Relaxed structures: C18H10S2

In C18H10S2, every S atom was replaced by O, Se or Te. Each began in the structure of C18H10S2, and the atoms and the lattice relaxed within its symmetry.

C18H10S2 (P21/c), relaxed in r2SCAN+D3(BJ) (our DFT code):
{"group": "P2_1/c", "cell": {"a": 9.297, "b": 5.861, "c": 13.173, "beta": 120.89}, "sites": [["C", "4e", 0.109, 0.0085, 0.2093], ["C", "4e", 0.1108, 0.1765, 0.1359], ["C", "4e", 0.2131, 0.6828, 0.7397], ["C", "4e", 0.2171, 0.1486, 0.0916], ["C", "4e", 0.317, 0.7115, 0.6942], ["C", "4e", 0.3193, 0.5465, 0.6184], ["C", "4e", 0.3863, 0.1588, 0.9929], ["C", "4e", 0.4169, 0.5418, 0.5615], ["C", "4e", 0.4676, 0.2023, 0.9314], ["H", "4e", 0.027, 0.0272, 0.2445], ["H", "4e", 0.0308, 0.1748, 0.613], ["H", "4e", 0.214, 0.6907, 0.3], ["H", "4e", 0.3965, 0.6396, 0.2171], ["H", "4e", 0.4426, 0.144, 0.3795], ["S", "4e", 0.241, 0.1623, 0.4993]]}

C18H10S2 (P21/c), relaxed in rVV10 (our DFT code):
{"group": "P2_1/c", "cell": {"a": 9.288, "b": 5.855, "c": 13.229, "beta": 121.18}, "sites": [["C", "4e", 0.1065, 0.0096, 0.2094], ["C", "4e", 0.1084, 0.1792, 0.1359], ["C", "4e", 0.211, 0.6837, 0.7395], ["C", "4e", 0.2151, 0.1508, 0.0915], ["C", "4e", 0.3154, 0.7126, 0.6938], ["C", "4e", 0.3178, 0.546, 0.6181], ["C", "4e", 0.3855, 0.1604, 0.9926], ["C", "4e", 0.4159, 0.5415, 0.5613], ["C", "4e", 0.4677, 0.2037, 0.9314], ["H", "4e", 0.0243, 0.0286, 0.2448], ["H", "4e", 0.0283, 0.1704, 0.6134], ["H", "4e", 0.2119, 0.6883, 0.2997], ["H", "4e", 0.3953, 0.6369, 0.2166], ["H", "4e", 0.4428, 0.1413, 0.3793], ["S", "4e", 0.2393, 0.1576, 0.4989]]}

C18H10S2 (P21/c), relaxed in LDA (VASP):
{"group": "P2_1/c", "cell": {"a": 9.159, "b": 5.697, "c": 12.943, "beta": 121.93}, "sites": [["C", "4e", 0.1056, 0.0094, 0.2108], ["C", "4e", 0.1071, 0.1827, 0.1364], ["C", "4e", 0.2117, 0.6876, 0.7423], ["C", "4e", 0.2145, 0.1541, 0.0917], ["C", "4e", 0.3166, 0.7171, 0.6962], ["C", "4e", 0.318, 0.5472, 0.6192], ["C", "4e", 0.3846, 0.1639, 0.9923], ["C", "4e", 0.4161, 0.5427, 0.562], ["C", "4e", 0.4667, 0.2085, 0.9302], ["H", "4e", 0.0219, 0.0297, 0.2471], ["H", "4e", 0.0251, 0.1611, 0.613], ["H", "4e", 0.2143, 0.6804, 0.3051], ["H", "4e", 0.3994, 0.6277, 0.2205], ["H", "4e", 0.4406, 0.1309, 0.3762], ["S", "4e", 0.2392, 0.152, 0.4991]]}

C18H10S2 (P21/c), relaxed in vdW-DF3-opt2 (Quantum ESPRESSO):
{"group": "P2_1/c", "cell": {"a": 9.297, "b": 5.815, "c": 13.084, "beta": 121.79}, "sites": [["C", "4e", 0.106, 0.0061, 0.2084], ["C", "4e", 0.108, 0.1776, 0.1347], ["C", "4e", 0.2116, 0.6876, 0.7399], ["C", "4e", 0.2155, 0.1501, 0.0909], ["C", "4e", 0.3164, 0.7158, 0.6946], ["C", "4e", 0.3182, 0.5479, 0.6181], ["C", "4e", 0.3853, 0.1609, 0.9922], ["C", "4e", 0.4161, 0.5428, 0.5613], ["C", "4e", 0.4673, 0.2057, 0.9308], ["H", "4e", 0.0222, 0.0243, 0.2433], ["H", "4e", 0.0266, 0.1702, 0.6111], ["H", "4e", 0.2131, 0.6825, 0.3014], ["H", "4e", 0.3977, 0.6322, 0.2185], ["H", "4e", 0.4419, 0.1366, 0.3778], ["S", "4e", 0.2397, 0.1568, 0.4983]]}

C18H10S2 (P21/c), relaxed in r2SCAN+D4 (our DFT code):
{"group": "P2_1/c", "cell": {"a": 9.331, "b": 5.875, "c": 13.191, "beta": 120.65}, "sites": [["C", "4e", 0.1099, 0.0081, 0.2091], ["C", "4e", 0.1119, 0.1756, 0.1357], ["C", "4e", 0.2136, 0.6826, 0.7393], ["C", "4e", 0.218, 0.1479, 0.0916], ["C", "4e", 0.3175, 0.7109, 0.694], ["C", "4e", 0.3199, 0.5463, 0.6184], ["C", "4e", 0.3868, 0.1581, 0.993], ["C", "4e", 0.4173, 0.5415, 0.5616], ["C", "4e", 0.4677, 0.2014, 0.9314], ["H", "4e", 0.028, 0.0265, 0.2441], ["H", "4e", 0.0321, 0.1763, 0.6129], ["H", "4e", 0.2142, 0.6911, 0.2994], ["H", "4e", 0.3967, 0.6407, 0.2169], ["H", "4e", 0.4427, 0.1454, 0.3794], ["S", "4e", 0.2418, 0.1638, 0.4993]]}

C18H10S2 (P21/c), relaxed in HSE06+D3(BJ) (our DFT code):
{"group": "P2_1/c", "cell": {"a": 9.289, "b": 5.858, "c": 13.207, "beta": 120.71}, "sites": [["C", "4e", 0.1096, 0.0092, 0.2088], ["C", "4e", 0.1115, 0.1763, 0.1356], ["C", "4e", 0.2132, 0.6819, 0.7388], ["C", "4e", 0.2176, 0.1482, 0.0913], ["C", "4e", 0.317, 0.7106, 0.6936], ["C", "4e", 0.3196, 0.5461, 0.6182], ["C", "4e", 0.3863, 0.1583, 0.9931], ["C", "4e", 0.4173, 0.5414, 0.5615], ["C", "4e", 0.4674, 0.2013, 0.9317], ["H", "4e", 0.0279, 0.0284, 0.2441], ["H", "4e", 0.0317, 0.175, 0.6129], ["H", "4e", 0.2138, 0.6916, 0.2988], ["H", "4e", 0.3963, 0.6404, 0.2165], ["H", "4e", 0.4421, 0.1453, 0.3797], ["S", "4e", 0.2413, 0.1634, 0.4993]]}

C18H10O2 (P21/c), relaxed in r2SCAN+D3(BJ) (our DFT code) (doubtful: two programs disagree under rVV10):
{"group": "P2_1/c", "cell": {"a": 9.228, "b": 5.794, "c": 13.289, "beta": 124.22}, "sites": [["C", "4e", 0.1094, 0.0352, 0.1894], ["C", "4e", 0.1276, 0.1976, 0.1199], ["C", "4e", 0.1964, 0.677, 0.7202], ["C", "4e", 0.2364, 0.1376, 0.0835], ["C", "4e", 0.3032, 0.7352, 0.6813], ["C", "4e", 0.3236, 0.5755, 0.6119], ["C", "4e", 0.388, 0.1478, 0.0018], ["C", "4e", 0.423, 0.5699, 0.5588], ["C", "4e", 0.4617, 0.2245, 0.942], ["H", "4e", 0.028, 0.0757, 0.2218], ["H", "4e", 0.06, 0.1384, 0.5956], ["H", "4e", 0.1829, 0.7029, 0.2768], ["H", "4e", 0.3694, 0.5999, 0.2045], ["H", "4e", 0.4322, 0.1084, 0.3986], ["O", "4e", 0.274, 0.2261, 0.5163]]}

C18H10O2 (P21/c), relaxed in rVV10 (our DFT code) (doubtful: two programs disagree under rVV10):
{"group": "P2_1/c", "cell": {"a": 9.226, "b": 5.754, "c": 13.261, "beta": 124.01}, "sites": [["C", "4e", 0.1061, 0.0396, 0.1909], ["C", "4e", 0.1235, 0.2028, 0.1198], ["C", "4e", 0.1942, 0.6749, 0.7226], ["C", "4e", 0.2329, 0.1415, 0.083], ["C", "4e", 0.3014, 0.7345, 0.6831], ["C", "4e", 0.3213, 0.5737, 0.6124], ["C", "4e", 0.3865, 0.15, 0.0006], ["C", "4e", 0.4214, 0.5694, 0.5589], ["C", "4e", 0.4618, 0.2262, 0.9407], ["H", "4e", 0.0248, 0.0813, 0.2241], ["H", "4e", 0.055, 0.1313, 0.5949], ["H", "4e", 0.1815, 0.7045, 0.2805], ["H", "4e", 0.3685, 0.5988, 0.2069], ["H", "4e", 0.4322, 0.1052, 0.3964], ["O", "4e", 0.2707, 0.2204, 0.5144]]}

C18H10O2 (P21/c), relaxed in r2SCAN+D4 (our DFT code):
{"group": "P2_1/c", "cell": {"a": 9.235, "b": 5.812, "c": 13.319, "beta": 124.1}, "sites": [["C", "4e", 0.1101, 0.0353, 0.1891], ["C", "4e", 0.1286, 0.197, 0.12], ["C", "4e", 0.1967, 0.6765, 0.7197], ["C", "4e", 0.2373, 0.137, 0.0837], ["C", "4e", 0.3035, 0.7345, 0.6811], ["C", "4e", 0.3241, 0.5753, 0.612], ["C", "4e", 0.3885, 0.1472, 0.0022], ["C", "4e", 0.4234, 0.5697, 0.5589], ["C", "4e", 0.4618, 0.2238, 0.9423], ["H", "4e", 0.0285, 0.0757, 0.2215], ["H", "4e", 0.0613, 0.1393, 0.5958], ["H", "4e", 0.1827, 0.7038, 0.276], ["H", "4e", 0.3695, 0.601, 0.2041], ["H", "4e", 0.4322, 0.1097, 0.3991], ["O", "4e", 0.2748, 0.2271, 0.5167]]}

C18H10O2 (P21/c), relaxed in HSE06+D3(BJ) (our DFT code):
{"group": "P2_1/c", "cell": {"a": 9.22, "b": 5.836, "c": 13.356, "beta": 123.56}, "sites": [["C", "4e", 0.1101, 0.0357, 0.1896], ["C", "4e", 0.1286, 0.1954, 0.1205], ["C", "4e", 0.1965, 0.6745, 0.7201], ["C", "4e", 0.2373, 0.1357, 0.084], ["C", "4e", 0.3034, 0.7324, 0.6816], ["C", "4e", 0.3244, 0.5748, 0.6126], ["C", "4e", 0.3883, 0.1458, 0.0025], ["C", "4e", 0.4239, 0.5693, 0.5593], ["C", "4e", 0.4612, 0.2215, 0.9422], ["H", "4e", 0.0283, 0.0762, 0.2218], ["H", "4e", 0.0614, 0.142, 0.5963], ["H", "4e", 0.182, 0.7067, 0.2762], ["H", "4e", 0.3695, 0.6043, 0.2048], ["H", "4e", 0.4309, 0.1131, 0.3989], ["O", "4e", 0.2748, 0.2309, 0.5171]]}

C18H10Se2 (P21/c), relaxed in rVV10 (our DFT code):
{"group": "P2_1/c", "cell": {"a": 9.115, "b": 6.096, "c": 13.423, "beta": 120.65}, "sites": [["C", "4e", 0.1041, 0.1628, 0.1454], ["C", "4e", 0.1071, 0.505, 0.7172], ["C", "4e", 0.2107, 0.1463, 0.0993], ["C", "4e", 0.2184, 0.6843, 0.7448], ["C", "4e", 0.3184, 0.5373, 0.6217], ["C", "4e", 0.3226, 0.7013, 0.6971], ["C", "4e", 0.3866, 0.1577, 0.9933], ["C", "4e", 0.4154, 0.532, 0.5628], ["C", "4e", 0.4686, 0.1915, 0.9309], ["H", "4e", 0.0191, 0.1971, 0.6249], ["H", "4e", 0.0226, 0.0048, 0.2522], ["H", "4e", 0.2236, 0.6882, 0.3036], ["H", "4e", 0.4073, 0.6585, 0.218], ["H", "4e", 0.444, 0.1617, 0.3784], ["Se", "4e", 0.2299, 0.1432, 0.501]]}

C18H10Se2 (P21/c), relaxed in r2SCAN+D4 (our DFT code):
{"group": "P2_1/c", "cell": {"a": 9.131, "b": 6.088, "c": 13.433, "beta": 119.75}, "sites": [["C", "4e", 0.1071, 0.1587, 0.1459], ["C", "4e", 0.1112, 0.5067, 0.7182], ["C", "4e", 0.2128, 0.1422, 0.0994], ["C", "4e", 0.2219, 0.6841, 0.7456], ["C", "4e", 0.3202, 0.5394, 0.622], ["C", "4e", 0.3249, 0.7013, 0.6975], ["C", "4e", 0.3868, 0.1553, 0.9938], ["C", "4e", 0.4166, 0.5332, 0.563], ["C", "4e", 0.4679, 0.1902, 0.9313], ["H", "4e", 0.0223, 0.2032, 0.6253], ["H", "4e", 0.0279, 0.0034, 0.2537], ["H", "4e", 0.2275, 0.6904, 0.3046], ["H", "4e", 0.4091, 0.6599, 0.2181], ["H", "4e", 0.4428, 0.1641, 0.3789], ["Se", "4e", 0.2306, 0.1519, 0.5012]]}

C18H10Se2 (P21/c), relaxed in HSE06+D3(BJ) (our DFT code):
{"group": "P2_1/c", "cell": {"a": 9.098, "b": 6.062, "c": 13.416, "beta": 120.12}, "sites": [["C", "4e", 0.1076, 0.1604, 0.1456], ["C", "4e", 0.1112, 0.5055, 0.7175], ["C", "4e", 0.2129, 0.1433, 0.099], ["C", "4e", 0.2212, 0.6843, 0.7446], ["C", "4e", 0.3199, 0.5394, 0.6216], ["C", "4e", 0.3242, 0.702, 0.6967], ["C", "4e", 0.3867, 0.156, 0.9939], ["C", "4e", 0.4165, 0.5334, 0.5627], ["C", "4e", 0.468, 0.191, 0.9316], ["H", "4e", 0.0232, 0.2001, 0.6254], ["H", "4e", 0.0283, 0.0054, 0.2533], ["H", "4e", 0.2267, 0.6894, 0.3034], ["H", "4e", 0.4083, 0.6581, 0.2173], ["H", "4e", 0.4429, 0.1625, 0.3795], ["Se", "4e", 0.2311, 0.1501, 0.5015]]}

C18H10Te2 (P21/c), relaxed in rVV10 (our DFT code):
{"group": "P2_1/c", "cell": {"a": 8.522, "b": 6.46, "c": 14.401, "beta": 119.85}, "sites": [["C", "4e", 0.0973, 0.1493, 0.1589], ["C", "4e", 0.1136, 0.5101, 0.7285], ["C", "4e", 0.2004, 0.1432, 0.1081], ["C", "4e", 0.2351, 0.6735, 0.7489], ["C", "4e", 0.3184, 0.5247, 0.6236], ["C", "4e", 0.3355, 0.6815, 0.6965], ["C", "4e", 0.3822, 0.1535, 0.9946], ["C", "4e", 0.414, 0.5199, 0.5629], ["C", "4e", 0.4656, 0.174, 0.933], ["H", "4e", 0.0041, 0.2234, 0.6441], ["H", "4e", 0.0306, 0.5049, 0.7665], ["H", "4e", 0.2505, 0.7037, 0.3048], ["H", "4e", 0.4277, 0.6897, 0.2119], ["H", "4e", 0.4381, 0.1915, 0.3814], ["Te", "4e", 0.2075, 0.1276, 0.5057]]}

C18H10Te2 (P21/c), relaxed in LDA (VASP):
{"group": "P2_1/c", "cell": {"a": 8.377, "b": 6.253, "c": 14.103, "beta": 119.8}, "sites": [["C", "4e", 0.091, 0.1496, 0.1585], ["C", "4e", 0.1098, 0.5114, 0.7306], ["C", "4e", 0.1962, 0.1441, 0.1078], ["C", "4e", 0.2355, 0.6765, 0.7534], ["C", "4e", 0.3175, 0.5263, 0.6251], ["C", "4e", 0.3369, 0.685, 0.7003], ["C", "4e", 0.3797, 0.1562, 0.994], ["C", "4e", 0.4137, 0.521, 0.5638], ["C", "4e", 0.4638, 0.178, 0.9314], ["H", "4e", 0.0073, 0.7205, 0.8587], ["H", "4e", 0.024, 0.505, 0.7692], ["H", "4e", 0.2539, 0.6982, 0.3126], ["H", "4e", 0.4338, 0.683, 0.2175], ["H", "4e", 0.4345, 0.183, 0.3776], ["Te", "4e", 0.2027, 0.124, 0.5046]]}

C18H10Te2 (P21/c), relaxed in vdW-DF3-opt2 (Quantum ESPRESSO):
{"group": "P2_1/c", "cell": {"a": 8.538, "b": 6.456, "c": 14.072, "beta": 120.21}, "sites": [["C", "4e", 0.0896, 0.1409, 0.1557], ["C", "4e", 0.1057, 0.5189, 0.7267], ["C", "4e", 0.1973, 0.1387, 0.1073], ["C", "4e", 0.2321, 0.6781, 0.751], ["C", "4e", 0.3176, 0.527, 0.6249], ["C", "4e", 0.3355, 0.6833, 0.6997], ["C", "4e", 0.382, 0.1528, 0.9941], ["C", "4e", 0.414, 0.5208, 0.5638], ["C", "4e", 0.4653, 0.1745, 0.9315], ["H", "4e", 0.009, 0.7348, 0.8628], ["H", "4e", 0.0173, 0.5179, 0.7623], ["H", "4e", 0.2484, 0.6983, 0.309], ["H", "4e", 0.4313, 0.6891, 0.2177], ["H", "4e", 0.4374, 0.1896, 0.3784], ["Te", "4e", 0.2074, 0.1279, 0.5054]]}

C18H10Te2 (P21/c), relaxed in r2SCAN+D4 (our DFT code):
{"group": "P2_1/c", "cell": {"a": 8.551, "b": 6.521, "c": 14.255, "beta": 119.13}, "sites": [["C", "4e", 0.0969, 0.1469, 0.1576], ["C", "4e", 0.1123, 0.5089, 0.7278], ["C", "4e", 0.2015, 0.1412, 0.1078], ["C", "4e", 0.2343, 0.6681, 0.7496], ["C", "4e", 0.3192, 0.5234, 0.6244], ["C", "4e", 0.3355, 0.6763, 0.6978], ["C", "4e", 0.3836, 0.1512, 0.9949], ["C", "4e", 0.4149, 0.5191, 0.5635], ["C", "4e", 0.4663, 0.1708, 0.9327], ["H", "4e", 0.0029, 0.2295, 0.6413], ["H", "4e", 0.028, 0.5046, 0.7648], ["H", "4e", 0.2491, 0.7122, 0.3062], ["H", "4e", 0.4274, 0.6976, 0.2141], ["H", "4e", 0.4397, 0.1971, 0.381], ["Te", "4e", 0.21, 0.1368, 0.5055]]}

C18H10Te2 (P21/c), relaxed in HSE06+D3(BJ) (our DFT code):
{"group": "P2_1/c", "cell": {"a": 8.492, "b": 6.449, "c": 14.238, "beta": 119.78}, "sites": [["C", "4e", 0.0973, 0.1486, 0.1575], ["C", "4e", 0.1127, 0.5091, 0.7273], ["C", "4e", 0.2013, 0.1423, 0.1074], ["C", "4e", 0.2341, 0.6712, 0.7486], ["C", "4e", 0.3185, 0.5248, 0.6237], ["C", "4e", 0.3349, 0.6798, 0.6967], ["C", "4e", 0.3831, 0.1529, 0.9951], ["C", "4e", 0.4145, 0.5202, 0.5629], ["C", "4e", 0.4665, 0.1735, 0.9334], ["H", "4e", 0.0036, 0.2252, 0.6417], ["H", "4e", 0.029, 0.5038, 0.7649], ["H", "4e", 0.2493, 0.7075, 0.305], ["H", "4e", 0.4269, 0.692, 0.2128], ["H", "4e", 0.4397, 0.1923, 0.382], ["Te", "4e", 0.2103, 0.1328, 0.5062]]}
